Relaxed structures: MnSb2

Films of MnSb2 with (111) faces were cut to different thicknesses. Each has the bulk's composition, and bare surfaces. The in-plane lattice was held at the bulk's, and all atoms relaxed.

The (111) surface of MnSb2 (Pa-3), 3.7 Å film, spin-polarized, relaxed in PBEsol:
12
Lattice="9.1485 0 0 -4.5742 7.9228 0 0 0 15.778" pbc="T T F"
Sb 2.287 1.32 6.975
Sb 6.861 1.32 6.975
Sb 0 5.282 6.975
Sb 4.574 5.282 6.975
Mn 0 2.641 7.889
Mn 4.574 2.641 7.889
Mn -2.287 6.602 7.889
Mn 2.287 6.602 7.889
Sb 0 0 8.803
Sb 4.574 0 8.803
Sb -2.287 3.961 8.803
Sb 2.287 3.961 8.803

The (111) surface of MnSb2 (Pa-3), 3.7 Å film, spin-polarized, relaxed in r2SCAN:
12
Lattice="9.3701 0 0 -4.685 8.1147 0 0 0 15.778" pbc="T T F"
Sb 2.343 1.352 6.952
Sb 7.028 1.352 6.952
Sb 0 5.41 6.952
Sb 4.685 5.41 6.952
Mn 0 2.705 7.889
Mn 4.685 2.705 7.889
Mn -2.343 6.762 7.889
Mn 2.343 6.762 7.889
Sb 0 0 8.826
Sb 4.685 0 8.826
Sb -2.343 4.057 8.826
Sb 2.343 4.057 8.826

The (111) surface of MnSb2 (Pa-3), 7.5 Å film, spin-polarized, relaxed in PBEsol:
24
Lattice="9.1485 0 0 -4.5742 7.9228 0 0 0 19.5128" pbc="T T F"
Sb 2.516 1.164 6.85
Sb 6.883 1.597 6.85
Sb 4.324 5.162 6.85
Sb 0 5.282 7.242
Mn 0.226 2.633 7.745
Mn -2.407 6.41 7.745
Mn 2.18 6.802 7.745
Mn 4.574 2.641 7.813
Sb 0 0 8.326
Sb 5.74 0.869 9.47
Sb 2.457 2.518 9.47
Sb 5.526 4.536 9.47
Sb -0.952 3.387 10.043
Sb 2.117 5.405 10.043
Sb -1.165 7.054 10.043
Sb 0 0 11.187
Mn 0 5.282 11.7
Mn 2.394 1.121 11.768
Mn 6.981 1.513 11.768
Mn 4.348 5.289 11.768
Sb 4.574 2.641 12.27
Sb 0.25 2.761 12.663
Sb -2.308 6.326 12.663
Sb 2.058 6.759 12.663

The (111) surface of MnSb2 (Pa-3), 7.5 Å film, spin-polarized, relaxed in r2SCAN:
24
Lattice="9.3701 0 0 -4.685 8.1147 0 0 0 19.5128" pbc="T T F"
Sb 2.503 1.253 6.773
Sb 7.034 1.541 6.773
Sb 4.518 5.321 6.773
Sb 0 5.41 7.096
Mn 0.134 2.742 7.728
Mn -2.377 6.627 7.728
Mn 2.243 6.86 7.728
Mn 4.685 2.705 7.787
Sb 0 0 8.295
Sb 5.873 0.82 9.382
Sb 2.458 2.619 9.382
Sb 5.724 4.676 9.382
Sb -1.039 3.438 10.131
Sb 2.227 5.496 10.131
Sb -1.188 7.295 10.131
Sb 0 0 11.218
Mn 0 5.41 11.726
Mn 2.442 1.255 11.784
Mn 7.062 1.487 11.784
Mn 4.551 5.373 11.784
Sb 4.685 2.705 12.417
Sb 0.167 2.794 12.739
Sb -2.349 6.573 12.739
Sb 2.182 6.862 12.739

The (111) surface of MnSb2 (Pa-3), 11.2 Å film, spin-polarized, relaxed in PBEsol:
36
Lattice="9.1485 0 0 -4.5742 7.9228 0 0 0 23.2477" pbc="T T F"
Sb 2.433 1.223 6.814
Sb 6.873 1.495 6.814
Sb 4.417 5.204 6.814
Sb 0 5.282 7.338
Mn 0.079 2.627 7.762
Mn 4.574 2.641 7.769
Mn -2.339 6.541 7.762
Mn 2.26 6.678 7.762
Sb 0 0 8.439
Sb 5.651 0.67 9.338
Sb 2.329 2.694 9.338
Sb 5.743 4.559 9.338
Sb -0.953 3.23 10.178
Sb 2.253 5.482 10.178
Sb -1.3 7.133 10.178
Sb 0 0 11.309
Mn 2.287 1.32 11.624
Mn 6.861 1.32 11.624
Mn 0 5.282 11.624
Mn 4.574 5.282 11.624
Sb 4.574 2.641 11.939
Sb 1.3 3.431 13.07
Sb -2.253 5.081 13.07
Sb 0.953 7.333 13.07
Sb -1.077 1.971 13.909
Sb 3.406 6.005 13.909
Sb -2.329 7.87 13.909
Sb 4.574 2.641 14.809
Mn 0 0 15.479
Mn 4.495 0.014 15.486
Mn 6.889 3.886 15.486
Mn 2.339 4.023 15.486
Sb 0 5.282 15.909
Sb 6.85 1.145 16.433
Sb 2.141 1.418 16.433
Sb 4.731 5.36 16.433

The (111) surface of MnSb2 (Pa-3), 11.2 Å film, spin-polarized, relaxed in r2SCAN:
36
Lattice="9.3701 0 0 -4.685 8.1147 0 0 0 23.2477" pbc="T T F"
Sb 2.536 1.407 6.714
Sb 6.884 1.493 6.714
Sb 4.635 5.215 6.714
Sb 0 5.41 6.989
Mn -0.043 2.736 7.669
Mn 2.337 6.71 7.669
Mn -2.295 6.784 7.669
Mn 4.685 2.705 7.807
Sb 0 0 8.294
Sb 5.854 0.621 9.289
Sb 2.296 2.735 9.289
Sb 5.905 4.759 9.289
Sb -1.086 3.385 10.131
Sb 2.296 5.482 10.131
Sb -1.211 7.362 10.131
Sb 0 0 11.162
Mn 2.343 1.352 11.624
Mn 7.028 1.352 11.624
Mn 0 5.41 11.624
Mn 4.685 5.41 11.624
Sb 4.685 2.705 12.086
Sb 1.211 3.457 13.117
Sb -2.296 5.338 13.117
Sb 1.086 7.435 13.117
Sb -1.169 2.084 13.958
Sb 3.465 6.061 13.958
Sb -2.296 8.085 13.958
Sb 4.685 2.705 14.954
Mn 0 0 15.441
Mn 2.295 4.036 15.579
Mn -2.337 4.11 15.579
Mn 0.043 8.084 15.579
Sb 0 5.41 16.258
Sb 7.172 1.212 16.534
Sb 2.149 1.298 16.534
Sb 4.735 5.605 16.534
